Computed properties of Mg2CoZn2Cu (C2/m)

This crystal was derived from Mg2CoZn3 (R-3m) by replacing 33.3% of the Zn by Cu in an ordered pattern.

Method
Structure relaxed by r2SCAN in our DFT code. Relaxed separately: the hybrid HSE06 (our DFT code), PBEsol (our DFT code) and the machine-learned potential PET-OMat-S.

Computing times, on virtual CPUs of a shared AMD EPYC server
Method | k-points | One run
r2SCAN (our DFT code) | 9×9×9 | 94 s on 1 CPU
r2SCAN (VASP) | 9×9×9 | not given
PBEsol (our DFT code) | 9×9×9 | 50 s on 1 CPU
r2SCAN-L (VASP) | 9×9×9 | not given
r2SCAN+rVV10 (our DFT code) | 9×9×9 | 53 s on 1 CPU
HSE06 (our DFT code) | 7×7×7 | 71 s on 4 CPUs
HISS (our DFT code) | 7×7×7 | 76 s on 4 CPUs
PET-OMat-S | n/a | under 1 s on 1 CPU
PBEsol+DMFT (w2dynamics) | 8×8×8 | not given
One run is the wall time to compute the 6-atom cell from scratch, at fixed geometry with those k-points, plus any analysis of its bands, orbitals and charges, which differs between methods. DMFT's k-points and times are for primitive cells, which can have fewer atoms, and one run covers its bands and all the iterations of its loop.

The properties listed below are for a state with no moment on Co. HSE06 tends to make a metal's bands too wide and its moments too large, so a GGA is often nearer to measurement. The density of states is a broadened average over interpolated bands, and can be 20% or more from the value at the Fermi level itself.

Structure
The crystal is monoclinic (C2/m). Its primitive cell in POSCAR format:
Mg2CoZn2Cu
1.0
2.4788 1.3344 4.0466
-2.4788 1.3344 4.0466
0 -2.9375 4.1418
Mg Co Cu Zn
2 1 1 2
Direct
0.3667 0.3667 0.3742
0.6333 0.6333 0.6258
0 0 0
0 0 0.5
0.5 0 0
0 0.5 0

Properties
Property | r2SCAN | HSE06 | PBEsol | PET-OMat-S
Formation energy (eV/atom) | −0.092 | 0.013 | −0.140 | −0.136
Volume per atom (Å³) | 14.39 | 14.75 | 14.26 | 14.91
Bulk modulus (GPa) | n/a | 92 | 103 | 86
Density of states within 0.4 eV of E_F (states/eV per atom) | 0.44 | 0.34 | 0.47 | n/a
Shear modulus (GPa) | n/a | 46 | 54 | 44
Debye temperature from elasticity (K) | n/a | 387 | 416 | 379

It has no band gap in r2SCAN. It has none in HSE06 or HISS either. Dynamical mean-field theory (PBEsol+DMFT in w2dynamics; U = 7.3 eV and J = 0.88 eV on Co d) describes the paramagnet at 600 K. Such results depend on U and J. The paramagnet is a Fermi liquid. It has a mass enhancement of 1.3 and no large unscreened d moment.

Stability
At 0 K, r2SCAN finds no imaginary vibration at the zone centre. Its r2SCAN energy of mixing from Mg2CoZn3 and Mg2CoCu3 in the R-3m structure is −29 meV/atom.